Zr3Ru3Ir3AlIn2 (Imm2)

Zr3Ru3Ir3AlIn2 was modelled from TiRuRhAl (F-43m) by replacing Rh by Ir, then replacing Ti by Zr, then replacing 66.7% of the Al by In in an ordered pattern.

Structure relaxed by r2SCAN in a DFT program. Relaxed separately: PBEsol, the machine-learned potential MACE-MPA-0 and the hybrid HSE06.

Computing times, on virtual CPUs of a shared AMD EPYC server
Method | k-points | One run
r2SCAN | 7×7×7 | 2.8 min on 1 CPU
PBEsol | 7×7×7 | 1.8 min on 1 CPU
HSE06 | 7×7×7 | 65 s on 16 CPUs
MACE-MPA-0 | n/a | under 1 s on 1 CPU
One run is the wall time to compute the 12-atom cell from scratch, at fixed geometry with those k-points, plus any analysis of its bands, orbitals and charges, which differs between methods.

The density of states is a broadened average over interpolated bands, and can be 20% or more from the value at the Fermi level itself.

{"space_group": "Imm2 (No. 44)", "abc_angstrom": [4.526, 13.576, 6.414], "angles": [90, 90, 90], "sites": [["In", "4d", 0, 0.3342, 0.5], ["Al", "2a", 0, 0, 0.5001], ["Zr", "4d", 0, 0.3322, 0.9996], ["Zr", "2a", 0, 0, 0.0009], ["Ru", "4d", 0, 0.1621, 0.2564], ["Ru", "2b", 0, 0.5, 0.2383], ["Ir", "2b", 0.5, 0, 0.263], ["Ir", "4d", 0, 0.1617, 0.7428]]}

At 0 K, r2SCAN finds no imaginary vibration at the zone centre.

Formation energy (eV/atom): r2SCAN gives −0.767, PBEsol gives −0.651, MACE-MPA-0 gives −0.617, HSE06 gives −0.913
Volume per atom (Å³): r2SCAN gives 16.42, PBEsol gives 16.14, MACE-MPA-0 gives 16.70, HSE06 gives 16.24
Bulk modulus (GPa): MACE-MPA-0 gives 195
Density of states within 0.4 eV of E_F (states/eV per atom): r2SCAN gives 0.18, PBEsol gives 0.20

It has no band gap in r2SCAN, and the states at the Fermi level are mainly Ru d and Ir d.